Relaxed structures: Co2AgAl

In Co2AgAl, every Ag atom was replaced by Ni or Cu. Each began in the structure of Co2AgAl, and the atoms and the lattice relaxed within its symmetry.

Co2AgAl (P-6m2), spin-polarized, relaxed in LDA (CP2K):
{"group": "P-6m2", "cell": {"a": 2.649, "c": 8.126}, "sites": [["Ag", "1e", "2/3", "1/3", 0], ["Al", "1b", 0, 0, 0.5], ["Co", "2h", "1/3", "2/3", 0.2724]]}

Co2CuAl (P-6m2), spin-polarized, relaxed in PBE (VASP):
{"group": "P-6m2", "cell": {"a": 2.615, "c": 8.033}, "sites": [["Al", "1b", 0, 0, 0.5], ["Co", "2h", "1/3", "2/3", 0.2561], ["Cu", "1e", "2/3", "1/3", 0]]}

Co2CuAl (P-6m2), spin-polarized, relaxed in WC (Quantum ESPRESSO):
{"group": "P-6m2", "cell": {"a": 2.577, "c": 7.924}, "sites": [["Al", "1b", 0, 0, 0.5], ["Co", "2h", "1/3", "2/3", 0.2544], ["Cu", "1e", "2/3", "1/3", 0]]}

Co2CuAl (P-6m2), held on the lattice of Co2AgAl, spin-polarized, relaxed in PBE (VASP):
{"group": "P-6m2", "cell": {"a": 2.714, "c": 8.377}, "sites": [["Al", "1b", 0, 0, 0.5], ["Co", "2h", "1/3", "2/3", 0.2561], ["Cu", "1e", "2/3", "1/3", 0]]}
